Relaxed structures: K2CaCdSb2

In K2CaCdSb2, one Sb atom in 8 was replaced by S or Sn. All runs used one cell of 24 atoms, in which the atoms and the lattice relaxed.

S substituting for Sb in K2CaCdSb2 (P-4m2), 1 in 8, relaxed in r2SCAN:
24
Lattice="0 9.7474 0 -10.0917 0 0 5.0459 4.8737 8.3625" pbc="T T T"
Ca 0 0.075 0.045
Ca 0 4.798 0.045
Cd -7.768 7.311 0.114
Cd -2.324 7.311 0.114
Sb -7.527 4.856 1.754
Sb -2.565 4.856 1.754
Sb -7.527 9.765 1.754
Sb -2.565 9.765 1.754
K -5.046 2.437 2.83
K -5.046 7.311 3.007
K 0 7.311 3.046
K 0 2.437 3.152
K -2.552 4.803 5.42
K 2.552 4.803 5.42
K -2.552 9.818 5.42
K 2.552 9.818 5.42
Sb -5.046 7.311 6.527
S 0 12.184 6.502
Sb 0 7.311 6.612
Sb -5.046 12.184 6.626
Ca 0 10.022 8.19
Ca 0 14.346 8.19
Cd -2.479 7.311 8.328
Cd 2.479 7.311 8.328

S substituting for Sb in K2CaCdSb2 (P-4m2), 1 in 8, relaxed in PBEsol:
24
Lattice="0 9.6375 0 -9.95 0 0 4.975 4.8187 8.2886" pbc="T T T"
Ca 0 0.067 0.041
Ca 0 4.751 0.041
Cd -7.638 7.228 0.094
Cd -2.312 7.228 0.094
Sb -7.422 4.801 1.745
Sb -2.528 4.801 1.745
Sb -7.422 9.655 1.745
Sb -2.528 9.655 1.745
K -4.975 2.409 2.808
K -4.975 7.228 2.972
K 0 7.228 3.005
K 0 2.409 3.114
K -2.518 4.759 5.372
K 2.518 4.759 5.372
K -2.518 9.698 5.372
K 2.518 9.698 5.372
Sb -4.975 7.228 6.463
Sb 0 7.228 6.543
Sb -4.975 12.047 6.547
S 0 12.047 6.499
Ca 0 9.889 8.133
Ca 0 14.205 8.133
Cd -2.453 7.228 8.253
Cd 2.453 7.228 8.253

Sn substituting for Sb in K2CaCdSb2 (P-4m2), 1 in 8, spin-polarized, relaxed in r2SCAN:
24
Lattice="0 9.8963 0 -10.0131 0 0 5.0066 4.9482 8.4581" pbc="T T T"
Cd -7.514 2.474 0.034
Cd -2.499 2.474 0.034
Ca 0 4.971 0.017
Ca 0 9.873 0.017
Ca -5.007 4.964 0.057
Ca -5.007 9.881 0.057
Sb -7.515 4.951 1.794
Sb -2.498 4.951 1.794
Sb -7.515 9.893 1.794
Sb -2.498 9.893 1.794
K 0 2.474 2.932
K -5.007 2.474 3.014
K -5.007 7.422 2.992
K 0 7.422 3
K -2.564 4.964 5.454
K 2.564 4.964 5.454
K -2.564 9.881 5.454
K 2.564 9.881 5.454
Sn 0 12.37 6.574
Sb -5.007 7.422 6.7
Sb 0 7.422 6.699
Sb -5.007 12.37 6.669
Cd -2.44 12.37 8.396
Cd 2.44 12.37 8.396

Sn substituting for Sb in K2CaCdSb2 (P-4m2), 1 in 8, spin-polarized, relaxed in PBEsol:
24
Lattice="0 9.7662 0 -9.8807 0 0 4.9403 4.8831 8.3826" pbc="T T T"
Cd -7.415 2.442 0.031
Cd -2.465 2.442 0.031
Ca 0 4.904 0.016
Ca 0 9.745 0.016
Ca -4.94 4.904 0.053
Ca -4.94 9.745 0.053
Sb -7.417 4.886 1.786
Sb -2.464 4.886 1.786
Sb -7.417 9.763 1.786
Sb -2.464 9.763 1.786
K 0 2.442 2.914
K -4.94 2.442 2.98
K -4.94 7.325 2.959
K 0 7.325 2.967
K -2.527 4.894 5.412
K 2.527 4.894 5.412
K -2.527 9.755 5.412
K 2.527 9.755 5.412
Sn 0 12.208 6.511
Sb -4.94 7.325 6.63
Sb 0 7.325 6.632
Sb -4.94 12.208 6.602
Cd -2.41 12.208 8.321
Cd 2.41 12.208 8.321
